Cubic PdRuGe from first principles

PdRuGe was modelled from PdPtGe (I-4m2; itself made from Pt2Si by substitution) by replacing Pt by Ru.

PBEsol: plane-wave DFT, gave the structure
PET-OMat-S: machine-learned potential, relaxed for itself

Computing times, on virtual CPUs of a shared Intel Xeon (Granite Rapids) server
Method | k-points | One run
PBEsol | 13×13×13 | 27 s on 1 CPU
r2SCAN | 13×13×13 | 84 s on 1 CPU
PET-OMat-S | n/a | under 1 s on 1 CPU
One run is the wall time to compute the 3-atom cell from scratch, at fixed geometry with those k-points, plus any analysis of its bands, orbitals and charges, which differs between methods.

The plasma energy is the unscreened one, from the bands' slopes on the Fermi surface, which was sampled on a fine grid of its own, and not on the k-mesh. It is not the plasmon's energy, which is shifted by transitions between bands. Among metals that have been measured, Drude fits to optical data mostly come within 10% of such values for simple and noble metals. They are up to about 40% lower for transition metals and their compounds, and lower still for strongly correlated ones. The resistivity is only the part that phonons cause in a perfect, ordered crystal, by the Boltzmann equation with harmonic phonons and no thermal expansion. In tests, half of 39 compounds measured 1.2 to 2 times PBEsol's, in part from their defects. A third measured more, carbides often several times as much, and a few somewhat less.

data_PdRuGe
_symmetry_space_group_name_H-M 'F-43m'
_symmetry_Int_Tables_number 216
_cell_length_a 5.722
_cell_length_b 5.722
_cell_length_c 5.722
_cell_angle_alpha 90
_cell_angle_beta 90
_cell_angle_gamma 90
loop_
_atom_site_label
_atom_site_fract_x
_atom_site_fract_y
_atom_site_fract_z
Ge1 0 0 0
Pd1 0.25 0.25 0.75
Ru1 0.25 0.25 0.25

Formation energy (eV/atom): PBEsol gives −0.138, PET-OMat-S gives −0.134
Volume per atom (Å³): PBEsol gives 15.61, PET-OMat-S gives 16.26
Resistivity from phonons at 300 K (mean over directions), in μΩ cm: PBEsol gives 10.82
Drude plasma energy (mean over directions), in eV: PBEsol gives 6.00

It has no band gap in PBEsol, and the states at the Fermi level are mainly Ru d.

At 0 K, PBEsol finds no imaginary vibration in a supercell of 81 atoms.